Relaxed structures: GeBi3InTe7

Hydrostatic pressure was applied to GeBi3InTe7. The atoms and the lattice relaxed at each pressure.

GeBi3InTe7 (P3m1), at 1 GPa, relaxed in rVV10:
{"group": "P3m1", "cell": {"a": 4.402, "c": 23.72}, "sites": [["Bi", "1b", "1/3", "2/3", 0.1542], ["Bi", "1b", "1/3", "2/3", 0.4153], ["Bi", "1c", "2/3", "1/3", 0.5908], ["Ge", "1a", 0, 0, 0.9952], ["In", "1c", "2/3", "1/3", 0.8414], ["Te", "1a", 0, 0, 0.2287], ["Te", "1a", 0, 0, 0.5017], ["Te", "1a", 0, 0, 0.7784], ["Te", "1b", "1/3", "2/3", 0.6651], ["Te", "1b", "1/3", "2/3", 0.9244], ["Te", "1c", "2/3", "1/3", 0.0647], ["Te", "1c", "2/3", "1/3", 0.34]]}

GeBi3InTe7 (P3m1), at 2 GPa, relaxed in rVV10:
{"group": "P3m1", "cell": {"a": 4.374, "c": 23.487}, "sites": [["Bi", "1b", "1/3", "2/3", 0.1546], ["Bi", "1b", "1/3", "2/3", 0.415], ["Bi", "1c", "2/3", "1/3", 0.5915], ["Ge", "1a", 0, 0, 0.995], ["In", "1c", "2/3", "1/3", 0.8411], ["Te", "1a", 0, 0, 0.2299], ["Te", "1a", 0, 0, 0.5018], ["Te", "1a", 0, 0, 0.7773], ["Te", "1b", "1/3", "2/3", 0.6665], ["Te", "1b", "1/3", "2/3", 0.9239], ["Te", "1c", "2/3", "1/3", 0.0645], ["Te", "1c", "2/3", "1/3", 0.3389]]}

GeBi3InTe7 (P3m1), at 3 GPa, relaxed in rVV10:
{"group": "P3m1", "cell": {"a": 4.347, "c": 23.3}, "sites": [["Bi", "1b", "1/3", "2/3", 0.1547], ["Bi", "1b", "1/3", "2/3", 0.4149], ["Bi", "1c", "2/3", "1/3", 0.5919], ["Ge", "1a", 0, 0, 0.9949], ["In", "1c", "2/3", "1/3", 0.841], ["Te", "1a", 0, 0, 0.2308], ["Te", "1a", 0, 0, 0.5019], ["Te", "1a", 0, 0, 0.7765], ["Te", "1b", "1/3", "2/3", 0.6676], ["Te", "1b", "1/3", "2/3", 0.9235], ["Te", "1c", "2/3", "1/3", 0.0643], ["Te", "1c", "2/3", "1/3", 0.338]]}
